Relaxed structures: GaN

A uniaxial stress strained GaN along [1-100]. Positive strain is tensile. The atoms and the rest of the lattice relaxed, so that the only stress is the imposed one.

GaN (P63mc), -1% uniaxial strain along [1-100], relaxed in PBE (VASP):
{"group": "Cmc2_1", "cell": {"a": 3.229, "b": 5.52, "c": 5.252}, "sites": [["Ga", "4a", 0, 0.333, 0.001], ["N", "4a", 0, 0.332, 0.625]]}

GaN (P63mc), +1% uniaxial strain along [1-100], relaxed in PBE (VASP):
{"group": "Cmc2_1", "cell": {"a": 3.209, "b": 5.631, "c": 5.236}, "sites": [["Ga", "4a", 0, 0.3336, 0.5018], ["N", "4a", 0, 0.3345, 0.1242]]}

GaN (P63mc), +2% uniaxial strain along [1-100], relaxed in PBE (VASP):
{"group": "Cmc2_1", "cell": {"a": 3.201, "b": 5.687, "c": 5.228}, "sites": [["Ga", "4a", 0, 0.3339, 0.5021], ["N", "4a", 0, 0.3356, 0.1239]]}

GaN (P63mc), +2% uniaxial strain along [1-100], other dimensions held, relaxed in PBE (VASP):
{"group": "Cmc2_1", "cell": {"a": 3.219, "b": 5.687, "c": 5.244}, "sites": [["Ga", "4a", 0, 0.3338, 0.5021], ["N", "4a", 0, 0.3351, 0.1239]]}
